Crystal record: PtNi4 (I4/mmm)

PtNi4 was modelled from RhNi4 (I4/mmm) by replacing Rh by Pt.

How was it computed?
The geometry is from PBEsol (VASP, 450 eV cutoff) under symmetry constraints. Single-point runs followed with the hybrid HSE06 (our DFT code).

Computing times, on virtual CPUs of a shared AMD EPYC server
Method | k-points | One run
PBEsol (VASP) | 14×14×14 | not given
r2SCAN+rVV10 (our DFT code) | 14×14×14 | 87 s on 1 CPU
TASK (VASP) | 14×14×14 | not given
HSE06 (our DFT code) | 11×11×11 | 69 s on 16 CPUs
HSE12s (our DFT code) | 11×11×11 | 38 s on 16 CPUs
PBEsol+DMFT (w2dynamics) | 16×16×16 | not given
One run is the wall time to compute the 5-atom cell from scratch, at fixed geometry with those k-points, plus any analysis of its bands, orbitals and charges, which differs between methods. DMFT's k-points and times are for primitive cells, which can have fewer atoms, and one run covers its bands and all the iterations of its loop.

The anisotropy is the energy with the spins across an axis, as a mean over such directions, less that with them along it. Here that axis is the crystal's main axis of symmetry. It is the spin-orbit part alone, with no dipolar or shape energy, for a perfectly ordered crystal at 0 K, from the magnetic force theorem on a finer k-mesh than the one listed (in the first method, 24×24×24). In tests on 17 metals, PBEsol gave the measured sign for 16, but came within a factor of two for only 10. HSE06 tends to make a metal's bands too wide and its moments too large, so a GGA is often nearer to measurement. Bulk PtNi4 was computed with parallel spins. At its relaxed geometry under PBEsol, the lower of two antiparallel starts ends within 15 meV per magnetic atom, so the true order is left open.

Where are the atoms?
The crystal is tetragonal (I4/mmm). Its primitive cell in JSON:
{"lattice_angstrom": [[0.0, -2.5914, 0.0], [-2.5914, 0.0, 0.0], [1.2957, -1.2957, -8.5269]], "species": ["Ni", "Ni", "Ni", "Ni", "Pt"], "fractional": [[0.2032, 0.7968, 0.5937], [0.7968, 0.2032, 0.4063], [0.3913, 0.6087, 0.2175], [0.6087, 0.3913, 0.7825], [0.0, 0.0, 0.0]]}

What is known of its stability?
At 0 K, PBEsol in our DFT code finds no imaginary vibration at the zone centre.

What does the calculation predict?
Property | PBEsol | HSE06
Formation energy (eV/atom) | 0.003 | n/a
Spin moment per atom (μB) | 0.54 | 0.78
Volume per atom (Å³) | 11.45 | n/a
Magnetocrystalline anisotropy (positive for an easy axis), in meV/atom | 0.368 | n/a

It has no band gap in PBEsol, and the states at the Fermi level are mainly Ni d. It has none in HSE06 or HSE12s either. r2SCAN+rVV10 in our DFT code disagrees on the magnetocrystalline anisotropy (positive for an easy axis), giving 0.192 meV/atom. Dynamical mean-field theory (PBEsol+DMFT in w2dynamics; U = 8.5 eV and J = 0.93 eV on Ni d) describes the paramagnet at 600 K. Such results depend on U and J. The paramagnet is a Fermi liquid. It has a mass enhancement of 2.2 and no large unscreened d moment.